Relaxed structures: AgCu2

Films of AgCu2 were cut with (0001) or (11-20) faces. Each has the bulk's composition, and bare surfaces. Indices refer to the conventional cell of the ordered crystal (P3112). On the cubic axes of the simpler crystal in which Cu and Ag aren't told apart, (0001) is of the type {111} and (11-20) is of the type {211}. The in-plane lattice was held at the bulk's, and all atoms relaxed.

AgCu2 (P3112), relaxed in PBEsol:
{"group": "P3_112", "cell": {"a": 4.591, "c": 6.497}, "sites": [["Ag", "3a", 0.4281, 0.214, 0], ["Cu", "3a", 0.1153, 0.2307, "2/3"], ["Cu", "3a", 0.1159, 0.558, 0]]}

The (0001) surface of AgCu2 (P3112), 13.0 Å film, relaxed in r2SCAN:
18
Lattice="4.6243 0 0 -2.3122 4.0048 0 0 0 23.829" pbc="T T F"
Ag -0.009 3.571 6.348
Cu 0.008 0.843 6.599
Cu 2.23 2.219 6.599
Cu 1.542 0.867 8.654
Ag -0.806 2.232 8.661
Cu 1.55 3.593 8.661
Cu 3.133 0.884 10.819
Ag 0.852 2.2 10.83
Cu -1.548 3.587 10.827
Cu 0.02 0.871 13.002
Cu 2.332 2.271 13.01
Ag 0.019 3.643 12.999
Cu 1.522 0.902 15.175
Ag -0.783 2.191 15.168
Cu 1.574 3.55 15.168
Cu 3.037 0.822 17.23
Cu -1.578 3.591 17.231
Ag 0.776 2.212 17.481

The (0001) surface of AgCu2 (P3112), 13.0 Å film, relaxed in PBEsol:
18
Lattice="4.5907 0 0 -2.2953 3.9757 0 0 0 23.829" pbc="T T F"
Ag -0.008 3.545 6.391
Cu 0.006 0.844 6.618
Cu 2.224 2.205 6.618
Cu 1.529 0.862 8.67
Ag -0.8 2.212 8.679
Cu 1.535 3.561 8.677
Cu 3.108 0.877 10.826
Ag 0.842 2.184 10.836
Cu -1.532 3.556 10.833
Cu 0.018 0.871 12.996
Cu 2.314 2.253 13.003
Ag 0.017 3.613 12.993
Cu 1.511 0.893 15.159
Ag -0.78 2.177 15.15
Cu 1.556 3.525 15.153
Cu 3.021 0.824 17.211
Cu -1.561 3.559 17.211
Ag 0.771 2.197 17.438

The (11-20) surface of AgCu2 (P3112), 8.4 Å film, relaxed in r2SCAN:
33
Lattice="6.5352 0 0 0 8.0095 0 0 0 20.6841" pbc="T T F"
Ag 2.207 5.798 6.533
Cu 2.052 0.435 6.705
Cu 2.183 3.153 6.729
Ag 6.489 1.853 7.114
Cu 0.069 7.103 7.345
Cu 0.022 4.469 7.365
Ag 4.377 0.355 7.895
Cu 4.387 3.195 7.99
Cu 4.388 5.723 8.033
Cu 2.213 4.464 8.794
Cu 2.243 7.11 8.827
Ag 2.214 1.803 8.903
Cu 0.004 3.114 9.525
Cu 6.526 0.436 9.565
Ag 6.518 5.817 9.573
Cu 4.357 1.706 10.342
Ag 4.357 4.343 10.342
Cu 4.357 7.188 10.342
Cu 2.187 0.436 11.119
Ag 2.196 5.817 11.111
Cu 2.174 3.114 11.159
Ag 6.499 1.803 11.782
Cu 6.5 4.464 11.89
Cu 6.471 7.11 11.857
Cu 4.327 3.195 12.694
Cu 4.325 5.723 12.651
Ag 4.337 0.355 12.789
Cu 2.157 4.469 13.319
Cu 2.11 7.103 13.339
Ag 2.224 1.853 13.57
Cu 0.127 0.435 13.979
Cu 6.531 3.153 13.955
Ag 6.507 5.798 14.151

The (11-20) surface of AgCu2 (P3112), 8.4 Å film, relaxed in PBEsol:
33
Lattice="6.497 0 0 0 7.9513 0 0 0 20.6841" pbc="T T F"
Ag 2.191 5.756 6.567
Cu 2.047 0.434 6.72
Cu 2.168 3.129 6.745
Ag 6.455 1.833 7.152
Cu 0.02 4.436 7.376
Cu 0.06 7.054 7.356
Ag 4.347 0.357 7.921
Cu 4.359 3.16 8.01
Cu 4.363 5.683 8.045
Cu 2.197 4.43 8.811
Cu 2.224 7.061 8.841
Ag 2.199 1.789 8.909
Cu 0.004 3.093 9.534
Cu 6.489 0.436 9.566
Ag 6.482 5.775 9.574
Cu 4.331 1.699 10.342
Ag 4.331 4.32 10.342
Cu 4.331 7.127 10.342
Cu 2.174 0.436 11.118
Cu 2.162 3.093 11.15
Ag 2.181 5.775 11.11
Ag 6.464 1.789 11.775
Cu 6.439 7.061 11.843
Cu 6.465 4.43 11.873
Cu 4.3 5.683 12.639
Cu 4.304 3.16 12.674
Ag 4.315 0.357 12.763
Cu 2.146 4.436 13.308
Cu 2.106 7.054 13.328
Ag 2.207 1.833 13.532
Cu 6.495 3.129 13.94
Cu 0.119 0.434 13.964
Ag 6.471 5.756 14.117
